Relaxed structures: MoPt2Se5Te

In MoPt2Se5Te, a fraction x of the Se atoms was replaced by S. Every composition used one cell of 9 atoms with 5 of these sites, and the atoms and the lattice relaxed.

MoPt2Se4STe (P1), relaxed in rev-vdW-DF2 (VASP):
9
Lattice="-5.5229 -0.96 2.9178 5.5197 -1.0478 2.8786 -0.0555 6.3297 0.0153" pbc="T T T"
Se -0.001 1.682 0.482
Mo -0.021 5.815 1.469
Pt -3.798 5.629 2.115
Pt 3.661 5.574 2.052
Te -0.072 3.565 3.327
Se 1.763 0.207 3.377
Se -1.732 0.257 3.364
Se 3.556 3.505 3.514
S -3.702 3.713 3.578

MoPt2Se2S3Te (P1), relaxed in rev-vdW-DF2 (VASP):
9
Lattice="-5.4548 -1.0221 2.8615 5.4521 -0.9893 2.8681 0.0211 6.2357 -0.0254" pbc="T T T"
S -0.004 1.571 0.443
Mo -0.006 -0.458 1.463
Pt -3.693 -0.692 2.017
Pt 3.68 -0.699 2.079
Te 0.006 3.46 3.243
S 1.721 0.136 3.294
Se -1.744 0.262 3.375
Se -3.538 3.459 3.421
S 3.63 3.624 3.508

MoPt2SeS4Te (P1), relaxed in rev-vdW-DF2 (VASP):
9
Lattice="-5.4043 -0.9881 2.8585 5.4006 -0.9766 2.855 0.0071 6.1893 0.0146" pbc="T T T"
S -0.026 1.566 0.427
Mo 0.026 -0.463 1.44
Pt -3.657 -0.691 2.027
Pt 3.627 5.481 2.06
S 1.704 0.141 3.296
Te -0.009 3.413 3.268
Se -1.711 0.301 3.355
S -3.527 3.576 3.499
S 3.586 3.574 3.541

MoPt2S5Te (Cm), relaxed in rev-vdW-DF2 (VASP):
{"group": "Cm", "cell": {"a": 5.988, "b": 10.737, "c": 6.102, "beta": 107.28}, "sites": [["Mo", "2a", 0.2575, 0, 0.012], ["Pt", "4b", 0.3555, 0.3361, 0.0023], ["S", "2a", 0.0666, 0, 0.2823], ["S", "4b", 0.0729, 0.3409, 0.2124], ["S", "4b", 0.12, 0.17, 0.7732], ["Te", "2a", 0.0791, 0.5, 0.7297]]}
